HfPd4Sn3 (R-3m)

This crystal was modelled from HfPd4Al3 (R-3m) by replacing Al by Sn.

r2SCAN: meta-GGA DFT (VASP), gave the structure
PBEsol: plane-wave DFT (VASP), relaxed for itself
PET-OMAD-S: machine-learned potential, relaxed for itself
LAK: meta-GGA DFT (VASP), relaxed for itself

Computing times, on virtual CPUs of a shared Intel Xeon server
Method | k-points | One run
r2SCAN (VASP) | 9×9×9 | 5.2 min on 2 CPUs
PBEsol (VASP) | 9×9×9 | 3.5 min on 1 CPU
LAK (VASP) | 9×9×9 | 6.4 min on 2 CPUs
r2SCAN-L (VASP) | 9×9×9 | 4.9 min on 2 CPUs
PET-OMAD-S | n/a | under 1 s on 1 CPU
One run is the wall time to compute the 8-atom cell from scratch, at fixed geometry with those k-points, plus any analysis of its bands, orbitals and charges, which differs between methods.

A machine-learned potential finds that this structure, once disturbed, distorts and gains at least 6 meV per atom. Optical values are for the mean permittivity over polarisations, from direct transitions, broadened by 0.1 eV or more, and lack excitons, local fields and phonons. They have a k-mesh of their own (14×14×14), which can leave them a few per cent off. Free electrons have Gaussian fillings of 0.2 eV here, and an assumed damping of 0.1 eV. In tests on known metals, the reflectance of orange or red light was typically 5 points off, but up to 30 in coloured ones such as copper and gold. In tests on known crystals, the index and extinction at 193 nm were typically 0.1 off, and at times 0.6.

data_HfPd4Sn3
_symmetry_space_group_name_H-M 'R-3m'
_symmetry_Int_Tables_number 166
_cell_length_a 4.59
_cell_length_b 4.59
_cell_length_c 24.443
_cell_angle_alpha 90
_cell_angle_beta 90
_cell_angle_gamma 120
loop_
_atom_site_label
_atom_site_fract_x
_atom_site_fract_y
_atom_site_fract_z
Sn1 0 0 0.5
Sn2 0 0 0.2618
Pd1 0 0 0.1143
Pd2 0 0 0.3801
Hf1 0 0 0

Property | r2SCAN | PBEsol | PET-OMAD-S | LAK
Formation energy (eV/atom) | −0.489 | −0.551 | −0.563 | −0.361
Volume per atom (Å³) | 18.58 | 18.07 | 17.97 | 19.82
Reflectance at 589 nm (%) | 49.6 | 55.5 | n/a | 50.0
Refractive index at 589 nm | 3.55 | 3.59 | n/a | 3.51
Extinction coefficient at 193 nm | 2.32 | 2.33 | n/a | 2.17
Bulk modulus (GPa) | n/a | n/a | 102 | n/a

It has no band gap in r2SCAN.

At 0 K, PBEsol finds no imaginary vibration at the zone centre, though PET-OMAD-S finds it unstable, with imaginary vibration in a supercell of 64 atoms (down to 28i cm⁻¹).